Relaxed structures: Cu2ZnGeSe4

In Cu2ZnGeSe4, one Zn atom in 4 was replaced by Mn or Sn. All runs used one cell of 32 atoms, in which the atoms and the lattice relaxed.

Cu2ZnGeSe4 (I-42m), relaxed in HISS:
{"group": "I-42m", "cell": {"a": 5.561, "c": 11.267}, "sites": [["Cu", "4d", 0, 0.5, 0.25], ["Ge", "2b", 0, 0, 0.5], ["Se", "8i", 0.2418, 0.2418, 0.3743], ["Zn", "2a", 0, 0, 0]]}

Mn substituting for Zn in Cu2ZnGeSe4 (I-42m), 1 in 4, spin-polarized, relaxed in r2SCAN:
{"group": "I-4m2", "cell": {"a": 7.929, "c": 22.297}, "sites": [["Cu", "16j", 0.2481, 0.2496, 0.3747], ["Ge", "4e", 0, 0, 0.2495], ["Ge", "4f", 0, 0.5, 0.5007], ["Mn", "2a", 0, 0, 0], ["Se", "8i", 0, 0.2439, 0.6858], ["Se", "8i", 0, 0.2452, 0.1853], ["Se", "8i", 0, 0.2555, 0.4358], ["Se", "8i", 0, 0.2595, 0.934], ["Zn", "2b", 0, 0, 0.5], ["Zn", "2c", 0, 0.5, 0.25], ["Zn", "2d", 0, 0.5, 0.75]]}

Mn substituting for Zn in Cu2ZnGeSe4 (I-42m), 1 in 4, spin-polarized, relaxed in PBEsol:
{"group": "I-4m2", "cell": {"a": 7.889, "c": 22.07}, "sites": [["Cu", "16j", 0.2493, 0.25, 0.3749], ["Ge", "4e", 0, 0, 0.25], ["Ge", "4f", 0, 0.5, 0.5005], ["Mn", "2a", 0, 0, 0], ["Se", "8i", 0, 0.2465, 0.6845], ["Se", "8i", 0, 0.2467, 0.1845], ["Se", "8i", 0, 0.2536, 0.4347], ["Se", "8i", 0, 0.2546, 0.9341], ["Zn", "2b", 0, 0, 0.5], ["Zn", "2c", 0, 0.5, 0.25], ["Zn", "2d", 0, 0.5, 0.75]]}

Mn substituting for Zn in Cu2ZnGeSe4 (I-42m), 1 in 4, spin-polarized, relaxed in r2SCAN+rVV10:
{"group": "I-4m2", "cell": {"a": 7.894, "c": 22.182}, "sites": [["Cu", "16j", 0.2481, 0.2496, 0.3746], ["Ge", "4e", 0, 0, 0.2495], ["Ge", "4f", 0, 0.5, 0.5007], ["Mn", "2a", 0, 0, 0], ["Se", "8i", 0, 0.2442, 0.6858], ["Se", "8i", 0, 0.2455, 0.1852], ["Se", "8i", 0, 0.2552, 0.4357], ["Se", "8i", 0, 0.2591, 0.9339], ["Zn", "2b", 0, 0, 0.5], ["Zn", "2c", 0, 0.5, 0.25], ["Zn", "2d", 0, 0.5, 0.75]]}

Mn substituting for Zn in Cu2ZnGeSe4 (I-42m), 1 in 4, spin-polarized, relaxed in HISS:
{"group": "I-4m2", "cell": {"a": 7.913, "c": 22.46}, "sites": [["Cu", "16j", 0.2473, 0.2493, 0.3745], ["Ge", "4e", 0, 0, 0.2493], ["Ge", "4f", 0, 0.5, 0.5009], ["Mn", "2a", 0, 0, 0], ["Se", "8i", 0, 0.2403, 0.6877], ["Se", "8i", 0, 0.2421, 0.1869], ["Se", "8i", 0, 0.259, 0.4376], ["Se", "8i", 0, 0.2645, 0.935], ["Zn", "2b", 0, 0, 0.5], ["Zn", "2c", 0, 0.5, 0.25], ["Zn", "2d", 0, 0.5, 0.75]]}

Sn substituting for Zn in Cu2ZnGeSe4 (I-42m), 1 in 4, relaxed in r2SCAN:
{"group": "I-4m2", "cell": {"a": 8.043, "c": 22.276}, "sites": [["Cu", "16j", 0.2404, 0.2479, 0.3727], ["Ge", "4e", 0, 0, 0.2472], ["Ge", "4f", 0, 0.5, 0.5023], ["Se", "8i", 0, 0.2403, 0.6879], ["Se", "8i", 0, 0.2479, 0.1845], ["Se", "8i", 0, 0.2544, 0.4367], ["Se", "8i", 0, 0.2787, 0.925], ["Sn", "2a", 0, 0, 0], ["Zn", "2b", 0, 0, 0.5], ["Zn", "2c", 0, 0.5, 0.25], ["Zn", "2d", 0, 0.5, 0.75]]}

Sn substituting for Zn in Cu2ZnGeSe4 (I-42m), 1 in 4, relaxed in PBEsol:
{"group": "I-4m2", "cell": {"a": 7.988, "c": 22.152}, "sites": [["Cu", "16j", 0.2443, 0.2482, 0.3726], ["Ge", "4e", 0, 0, 0.2483], ["Ge", "4f", 0, 0.5, 0.0032], ["Se", "8i", 0, 0.2448, 0.4336], ["Se", "8i", 0, 0.2453, 0.6866], ["Se", "8i", 0, 0.2489, 0.1841], ["Se", "8i", 0, 0.2746, 0.9273], ["Sn", "2a", 0, 0, 0], ["Zn", "2b", 0, 0, 0.5], ["Zn", "2c", 0, 0.5, 0.25], ["Zn", "2d", 0, 0.5, 0.75]]}

Sn substituting for Zn in Cu2ZnGeSe4 (I-42m), 1 in 4, relaxed in r2SCAN+rVV10:
{"group": "I-4m2", "cell": {"a": 8.008, "c": 22.146}, "sites": [["Cu", "16j", 0.2395, 0.2478, 0.3727], ["Ge", "4e", 0, 0, 0.247], ["Ge", "4f", 0, 0.5, 0.5028], ["Se", "8i", 0, 0.2402, 0.6879], ["Se", "8i", 0, 0.2483, 0.1843], ["Se", "8i", 0, 0.2548, 0.4369], ["Se", "8i", 0, 0.2789, 0.9244], ["Sn", "2a", 0, 0, 0], ["Zn", "2b", 0, 0, 0.5], ["Zn", "2c", 0, 0.5, 0.25], ["Zn", "2d", 0, 0.5, 0.75]]}
